Relaxed structures: ZnGeN2

In ZnGeN2, every Zn atom was replaced by Cd or Sn. Each began in the structure of ZnGeN2, and the atoms and the lattice relaxed within its symmetry.

ZnGeN2 (I-42d), relaxed in BEEF-vdW (VASP):
{"group": "I-42d", "cell": {"a": 4.624, "c": 8.87}, "sites": [["Ge", "4b", 0, 0, 0.5], ["N", "8d", 0.2165, 0.75, 0.625], ["Zn", "4a", 0, 0, 0]]}

CdGeN2 (I-42d), relaxed in BEEF-vdW (VASP):
{"group": "I-42d", "cell": {"a": 4.994, "c": 8.779}, "sites": [["Cd", "4a", 0, 0, 0], ["Ge", "4b", 0, 0, 0.5], ["N", "8d", 0.1802, 0.75, 0.625]]}

SnGeN2 (I-42d), unstable to distortion according to a learned potential, relaxed in BEEF-vdW (VASP):
{"group": "I-42d", "cell": {"a": 5.591, "c": 7.702}, "sites": [["Ge", "4b", 0, 0, 0.5], ["N", "8d", 0.1501, 0.75, 0.625], ["Sn", "4a", 0, 0, 0]]}

SnGeN2 (I-42d), unstable to distortion according to a learned potential, relaxed in HSE06 (our DFT code):
{"group": "I-42d", "cell": {"a": 5.522, "c": 7.501}, "sites": [["Ge", "4b", 0, 0, 0.5], ["N", "8d", 0.1499, 0.75, 0.625], ["Sn", "4a", 0, 0, 0]]}

SnGeN2 (I-42d), held on the lattice of ZnGeN2, relaxed in r2SCAN (our DFT code) (doubtful: two programs disagree under PBEsol):
{"group": "I-42d", "cell": {"a": 4.552, "c": 8.743}, "sites": [["Ge", "4b", 0, 0, 0.5], ["N", "8d", 0.1721, 0.75, 0.625], ["Sn", "4a", 0, 0, 0]]}

SnGeN2 (I-42d), held on the lattice of ZnGeN2, relaxed in PBEsol (our DFT code) (doubtful: two programs disagree under PBEsol):
{"group": "I-42d", "cell": {"a": 4.54, "c": 8.765}, "sites": [["Ge", "4b", 0, 0, 0.5], ["N", "8d", 0.1757, 0.75, 0.625], ["Sn", "4a", 0, 0, 0]]}

SnGeN2 (I-42d), held on the lattice of ZnGeN2, relaxed in BEEF-vdW (VASP):
{"group": "I-42d", "cell": {"a": 4.624, "c": 8.87}, "sites": [["Ge", "4b", 0, 0, 0.5], ["N", "8d", 0.1672, 0.75, 0.625], ["Sn", "4a", 0, 0, 0]]}

SnGeN2 (I-42d), held on the lattice of ZnGeN2, relaxed in HSE06 (our DFT code):
{"group": "I-42d", "cell": {"a": 4.558, "c": 8.736}, "sites": [["Ge", "4b", 0, 0, 0.5], ["N", "8d", 0.1729, 0.75, 0.625], ["Sn", "4a", 0, 0, 0]]}
